Mg3La3Sc3CdIn2 (Imm2)

Mg3La3Sc3CdIn2 was built from MgLaScIn (F-43m) by replacing 33.3% of the In by Cd in an ordered pattern.

Method
r2SCAN: meta-GGA DFT, gave the structure
HSE06: hybrid DFT, relaxed for itself
PBEsol: plane-wave DFT, relaxed for itself
MACE-MPA-0: machine-learned potential, relaxed for itself

Computing times, on virtual CPUs of a shared Intel Xeon server
Method | k-points | One run
r2SCAN | 6×6×6 | 8.6 min on 2 CPUs
PBEsol | 6×6×6 | 3.3 min on 2 CPUs
r2SCAN+SOC | 6×6×6 | 7.6 min on 4 CPUs
HSE06 | 6×6×6 | 3.4 min on 16 CPUs
MACE-MPA-0 | n/a | under 1 s on 1 CPU
One run is the wall time to compute the 12-atom cell from scratch, at fixed geometry with those k-points, plus any analysis of its bands, orbitals and charges, which differs between methods.

HSE06 tends to make a metal's bands too wide and its moments too large, so a GGA is often nearer to measurement. The density of states is a broadened average over interpolated bands, and can be 20% or more from the value at the Fermi level itself.

Structure
data_Mg3La3Sc3CdIn2
_symmetry_space_group_name_H-M 'Imm2'
_symmetry_Int_Tables_number 44
_cell_length_a 5.323
_cell_length_b 15.971
_cell_length_c 7.534
_cell_angle_alpha 90
_cell_angle_beta 90
_cell_angle_gamma 90
loop_
_atom_site_label
_atom_site_fract_x
_atom_site_fract_y
_atom_site_fract_z
Mg1 0 0.5 0.2526
Mg2 0 0.1665 0.2487
Sc1 0 0 0.5003
Sc2 0 0.3327 0.4998
Cd1 0.5 0 0.2481
In1 0 0.167 0.7508
La1 0 0 0.0019
La2 0 0.3349 0.9991

Properties
Formation energy (eV/atom): r2SCAN gives −0.306, HSE06 gives −0.323, PBEsol gives −0.258, MACE-MPA-0 gives −0.256
Volume per atom (Å³): r2SCAN gives 26.68, HSE06 gives 26.64, PBEsol gives 25.66, MACE-MPA-0 gives 26.70
Bulk modulus (GPa): MACE-MPA-0 gives 50
Density of states within 0.4 eV of E_F (states/eV per atom): r2SCAN gives 0.80, HSE06 gives 0.62, PBEsol gives 0.90

It has no band gap in r2SCAN, and the states at the Fermi level are mainly Sc d and La d. It has none in HSE06 either.

Stability
At 0 K, r2SCAN finds no imaginary vibration at the zone centre.